Relaxed structures: Ba3SnO4

A uniaxial stress strained a sheet of Ba3SnO4 along a shortest lattice vector. Positive strain is tensile. The atoms and the rest of the lattice relaxed, so that the only stress is the imposed one.

A sheet of Ba3SnO4, unstable to distortion according to a learned potential, relaxed in PBEsol (VASP) (doubtful):
8
Lattice="0 -7.9063 0 4.6782 0 0 0 0 15.5723" pbc="T T F"
Ba 2.339 -6.013 6.678
Ba 2.339 -1.893 6.678
O 0 -6.153 7.539
O 0 -1.754 7.539
O 2.339 -3.953 7.959
O 2.339 0 8.161
Sn 0 0 8.759
Ba 0 -3.953 8.922

A sheet of Ba3SnO4, unstable to distortion according to a learned potential, relaxed in PBE (GPAW):
8
Lattice="0 -8.1096 0 4.8228 0 0 0 0 15.5723" pbc="T T F"
Ba 2.411 -6.168 6.689
Ba 2.411 -1.941 6.689
O 0 -6.341 7.525
O 0 -1.768 7.525
O 2.411 -4.055 7.985
O 2.411 0 8.172
Sn 0 0 8.739
Ba 0 -4.055 8.911

A sheet of Ba3SnO4, -1% uniaxial strain along a shortest lattice vector, relaxed in PBEsol (VASP) (doubtful):
8
Lattice="0 -7.9388 0 4.6312 0 0 0 0 15.5723" pbc="T T F"
Ba 2.316 -6.04 6.666
Ba 2.316 -1.899 6.666
O 0 -6.177 7.56
O 0 -1.762 7.56
O 2.316 -3.969 7.933
O 2.316 0 8.151
Sn 0 0 8.773
Ba 0 -3.969 8.927

A sheet of Ba3SnO4, +1% uniaxial strain along a shortest lattice vector, relaxed in PBEsol (VASP) (doubtful):
8
Lattice="0 -7.8796 0 4.7248 0 0 0 0 15.5723" pbc="T T F"
Ba 2.362 -5.99 6.69
Ba 2.362 -1.889 6.69
O 0 -6.133 7.521
O 0 -1.747 7.521
O 2.362 -3.94 7.983
O 2.362 0 8.17
Sn 0 0 8.746
Ba 0 -3.94 8.915

A sheet of Ba3SnO4, +2% uniaxial strain along a shortest lattice vector, relaxed in PBEsol (VASP) (doubtful):
8
Lattice="0 -7.8552 0 4.7715 0 0 0 0 15.5723" pbc="T T F"
Ba 2.386 -5.969 6.702
Ba 2.386 -1.886 6.702
O 0 -6.114 7.503
O 0 -1.741 7.503
O 2.386 -3.928 8.007
O 2.386 0 8.178
Sn 0 0 8.732
Ba 0 -3.928 8.908

A sheet of Ba3SnO4, +2% uniaxial strain along a shortest lattice vector, relaxed in PBE (GPAW):
8
Lattice="0 -8.0602 0 4.9199 0 0 0 0 15.5723" pbc="T T F"
Ba 2.46 -6.126 6.715
Ba 2.46 -1.934 6.715
O 0 -6.303 7.488
O 0 -1.757 7.488
O 2.46 -4.03 8.033
O 2.46 0 8.188
Sn 0 0 8.711
Ba 0 -4.03 8.896

A sheet of Ba3SnO4, +2% uniaxial strain along a shortest lattice vector, other dimensions held, relaxed in PBEsol (VASP) (doubtful):
8
Lattice="0 -7.9063 0 4.7715 0 0 0 0 15.5723" pbc="T T F"
Ba 2.386 -6.01 6.707
Ba 2.386 -1.896 6.707
O 0 -6.155 7.511
O 0 -1.751 7.511
O 2.386 -3.953 7.998
O 2.386 0 8.171
Sn 0 0 8.731
Ba 0 -3.953 8.899
